Relaxed structures: Nb5Si3

Biaxial strain was applied to Nb5Si3 in the (11-20) plane. Positive strain is tensile. The atoms and the rest of the lattice relaxed, so that the only stress is the imposed one.

Nb5Si3 (P63/mcm), -1% biaxial strain in the (11-20) plane, relaxed in PBEsol (Quantum ESPRESSO):
{"group": "Cmcm", "cell": {"a": 12.869, "b": 7.562, "c": 5.169}, "sites": [["Nb", "4c", 0, 0.253, 0.75], ["Nb", "8e", 0.1671, 0.5, 0], ["Nb", "8g", 0.1237, 0.1231, 0.25], ["Si", "4c", 0, 0.3926, 0.25], ["Si", "8g", 0.197, 0.1973, 0.75]]}

Nb5Si3 (P63/mcm), -2% biaxial strain in the (11-20) plane, relaxed in PBEsol (Quantum ESPRESSO):
{"group": "Cmcm", "cell": {"a": 12.739, "b": 7.623, "c": 5.117}, "sites": [["Nb", "4c", 0, 0.2557, 0.75], ["Nb", "8e", 0.1676, 0.5, 0], ["Nb", "8g", 0.122, 0.1211, 0.25], ["Si", "4c", 0, 0.3923, 0.25], ["Si", "8g", 0.1974, 0.1981, 0.75]]}

Nb5Si3 (P63/mcm), -3% biaxial strain in the (11-20) plane, relaxed in PBEsol (Quantum ESPRESSO):
{"group": "Cmcm", "cell": {"a": 12.609, "b": 7.691, "c": 5.064}, "sites": [["Nb", "4c", 0, 0.2583, 0.75], ["Nb", "8e", 0.1681, 0.5, 0], ["Nb", "8g", 0.1199, 0.1191, 0.25], ["Si", "4c", 0, 0.3923, 0.25], ["Si", "8g", 0.1981, 0.1991, 0.75]]}

Nb5Si3 (P63/mcm), -3% biaxial strain in the (11-20) plane, relaxed in r2SCAN (GPAW):
{"group": "Cmcm", "cell": {"a": 12.691, "b": 7.741, "c": 5.097}, "sites": [["Nb", "4c", 0, 0.2587, 0.75], ["Nb", "8e", 0.1681, 0.5, 0], ["Nb", "8g", 0.1199, 0.1193, 0.25], ["Si", "4c", 0, 0.3924, 0.25], ["Si", "8g", 0.198, 0.1991, 0.75]]}

Nb5Si3 (P63/mcm), -3% biaxial strain in the (11-20) plane, relaxed in PBE (CP2K):
{"group": "Cmcm", "cell": {"a": 12.719, "b": 7.761, "c": 5.117}, "sites": [["Nb", "4c", 0, 0.2589, 0.75], ["Nb", "8e", 0.1682, 0.5, 0], ["Nb", "8g", 0.1197, 0.1192, 0.25], ["Si", "4c", 0, 0.392, 0.25], ["Si", "8g", 0.1978, 0.1988, 0.75]]}

Nb5Si3 (P63/mcm), -3% biaxial strain in the (11-20) plane, other dimensions held, relaxed in PBEsol (Quantum ESPRESSO):
{"group": "Cmcm", "cell": {"a": 12.609, "b": 7.505, "c": 5.064}, "sites": [["Nb", "4c", 0, 0.2534, 0.75], ["Nb", "8e", 0.1675, 0.5, 0], ["Nb", "8g", 0.1215, 0.1206, 0.25], ["Si", "4c", 0, 0.3933, 0.25], ["Si", "8g", 0.1978, 0.1985, 0.75]]}
